Computed properties of Zr2TaNbGe4 (P2/m)

Zr2TaNbGe4 was modelled from Zr2TaNbC4 (P2/m; itself made from TaC by substitution) by replacing C by Ge.

Structure relaxed by r2SCAN in the program VASP. Relaxed separately: PBEsol (VASP) and the machine-learned potential PET-OMat-S.

Computing times, on virtual CPUs of a shared Intel Xeon server
Method | k-points | One run
r2SCAN (VASP) | 6×10×6 | not given
r2SCAN (GPAW) | 6×10×6 | 8.2 min on 8 CPUs
PBEsol (VASP) | 6×10×6 | not given
revTPSS (VASP) | 6×10×6 | not given
PET-OMat-S | n/a | under 1 s on 1 CPU
One run is the wall time to compute the 8-atom cell from scratch, at fixed geometry with those k-points, plus any analysis of its bands, orbitals and charges, which differs between methods.

The density of states is a broadened average over interpolated bands, and can be 20% or more from the value at the Fermi level itself.

Monoclinic, P2/m (No. 10), with a = 6.542 Å, b = 3.774 Å, c = 6.564 Å, β = 109.4°
Ge 2m (0.745, 0, 0.238), 2n (0.247, 1/2, 0.238)
Zr 1g (1/2, 0, 1/2), 1f (0, 1/2, 1/2)
Nb 1a (0, 0, 0)
Ta 1e (1/2, 1/2, 0)

Formation energy (eV/atom): r2SCAN gives −0.467, PBEsol gives −0.446, PET-OMat-S gives −0.397
Volume per atom (Å³): r2SCAN gives 19.11, PBEsol gives 18.62, PET-OMat-S gives 19.34
Bulk modulus (GPa): PET-OMat-S gives 128
Density of states at E_F (states/eV per atom): r2SCAN gives 0.54, PBEsol gives 0.56

It has no band gap in r2SCAN, and the states at the Fermi level are mainly Nb d, Ta d and Zr d.

At 0 K, PET-OMat-S finds no imaginary vibration in a supercell of 64 atoms.